Relaxed structures: MgSiAs2

In MgSiAs2, every Si atom was replaced by Ge or Sn. Each began in the structure of MgSiAs2, and the atoms and the lattice relaxed within its symmetry.

MgSiAs2 (I-42d), relaxed in PW91 (Quantum ESPRESSO):
{"group": "I-42d", "cell": {"a": 5.965, "c": 10.825}, "sites": [["As", "8d", 0.2148, 0.75, 0.125], ["Mg", "4b", 0, 0, 0.5], ["Si", "4a", 0, 0, 0]]}

MgSiAs2 (I-42d), relaxed in WC (SIESTA):
{"group": "I-42d", "cell": {"a": 5.971, "c": 10.684}, "sites": [["As", "8d", 0.214, 0.75, 0.125], ["Mg", "4b", 0, 0, 0.5], ["Si", "4a", 0, 0, 0]]}

MgSnAs2 (I-42d), relaxed in PW91 (Quantum ESPRESSO):
{"group": "I-42d", "cell": {"a": 6.146, "c": 12.074}, "sites": [["As", "8d", 0.2483, 0.75, 0.625], ["Mg", "4b", 0, 0, 0.5], ["Sn", "4a", 0, 0, 0]]}

MgSnAs2 (I-42d), relaxed in r2SCAN+D3(BJ) (VASP):
{"group": "I-42d", "cell": {"a": 6.054, "c": 11.858}, "sites": [["As", "8d", 0.249, 0.75, 0.625], ["Mg", "4b", 0, 0, 0.5], ["Sn", "4a", 0, 0, 0]]}

MgSnAs2 (I-42d), relaxed in WC (SIESTA):
{"group": "I-42d", "cell": {"a": 6.123, "c": 12.008}, "sites": [["As", "8d", 0.249, 0.75, 0.625], ["Mg", "4b", 0, 0, 0.5], ["Sn", "4a", 0, 0, 0]]}

MgGeAs2 (I-42d), held on the lattice of MgSiAs2, relaxed in r2SCAN+D3(BJ) (VASP):
{"group": "I-42d", "cell": {"a": 5.887, "c": 10.615}, "sites": [["As", "8d", 0.2269, 0.75, 0.125], ["Ge", "4a", 0, 0, 0], ["Mg", "4b", 0, 0, 0.5]]}

MgGeAs2 (I-42d), held on the lattice of MgSiAs2, relaxed in WC (SIESTA):
{"group": "I-42d", "cell": {"a": 5.97, "c": 10.686}, "sites": [["As", "8d", 0.2275, 0.75, 0.125], ["Ge", "4a", 0, 0, 0], ["Mg", "4b", 0, 0, 0.5]]}
